Cr2IrN (R3m)

The starting structure is a calculated one from the Alexandria database (agm005120450).

The geometry is from r2SCAN (our DFT code, 500 eV cutoff) under symmetry constraints. Single-point runs followed with the hybrid HSE06 (our DFT code). Values from PBEsol (our DFT code) and the machine-learned potential PET-OMat-S follow a separate relaxation.

Computing times, on virtual CPUs of a shared Intel Xeon server
Method | k-points | One run
r2SCAN (our DFT code) | 15×15×15 | 2.7 min on 1 CPU
r2SCAN (VASP) | 15×15×15 | not given
PBEsol (our DFT code) | 15×15×15 | 94 s on 1 CPU
MS0 (VASP) | 15×15×15 | not given
r2SCAN+rVV10 (our DFT code) | 15×15×15 | 81 s on 1 CPU
HSE12 (our DFT code) | 9×9×9 | 1.8 min on 2 CPUs
HSE06 (our DFT code) | 14×14×14 | 45 s on 12 CPUs
HSE06 (VASP) | 9×9×9 | not given
PET-OMat-S | n/a | under 1 s on 1 CPU
PBEsol+DMFT (w2dynamics) | 14×14×14 | not given
One run is the wall time to compute the 4-atom cell from scratch, at fixed geometry with those k-points, plus any analysis of its bands, orbitals and charges, which differs between methods. DMFT's k-points and times are for primitive cells, which can have fewer atoms, and one run covers its bands and all the iterations of its loop.

The properties listed below are for a state with no moment on Cr. Bulk Cr2IrN was computed without spin, since parallel spins gain little or nothing in it. At its relaxed geometry under PBEsol, an antiparallel start keeps its moments and ends about 15 meV per magnetic atom lower, which may be the k-mesh's error, so whether it is magnetic is left open. The Fermi velocity is from interpolated bands, which at times puts it 10 to 20% too low. HSE06 tends to make a metal's bands too wide and its moments too large, so a GGA is often nearer to measurement. The density of states is a broadened average over interpolated bands, and can be 20% or more from the value at the Fermi level itself.

The crystal is trigonal, R3m (No. 160, hexagonal axes), with a = 2.695 Å, c = 19.927 Å. Its sites are N 3a (0, 0, 0.6060); Cr 3a (0, 0, 0.0002), 3a (0, 0, 0.2128); Ir 3a (0, 0, 0.4428).

Formation energy (eV/atom): r2SCAN gives −0.256, PBEsol gives −0.451, PET-OMat-S gives −0.387
Volume per atom (Å³): r2SCAN gives 10.44, PBEsol gives 10.31, PET-OMat-S gives 10.66
Bulk modulus (GPa): PBEsol gives 345, PET-OMat-S gives 278
Density of states at E_F (states/eV per atom): r2SCAN gives 0.81, HSE06 gives 0.59, PBEsol gives 0.83
Shear modulus (GPa): PBEsol gives 183, PET-OMat-S gives 141
Debye temperature from elasticity (K): PBEsol gives 583, PET-OMat-S gives 515
Highest phonon at Γ (cm⁻¹): PBEsol gives 638, PET-OMat-S gives 587
Mean Fermi velocity (10⁵ m/s): r2SCAN gives 3.0, HSE06 gives 4.0, PBEsol gives 2.9

It has no band gap in r2SCAN, and the states at the Fermi level are mainly Cr d. It has none in HSE06 either. Dynamical mean-field theory (PBEsol+DMFT in w2dynamics; U = 5.7 eV and J = 0.7 eV on Cr d; a static U of 6 eV on N p) describes the paramagnet at 600 K. Such results depend on U and J, and some true Mott insulators stay metals. The paramagnet is a Fermi liquid. It has a mass enhancement of 1.8 and unscreened d moments of up to 0.9 μB.

At 0 K, PBEsol finds no imaginary vibration at the zone centre.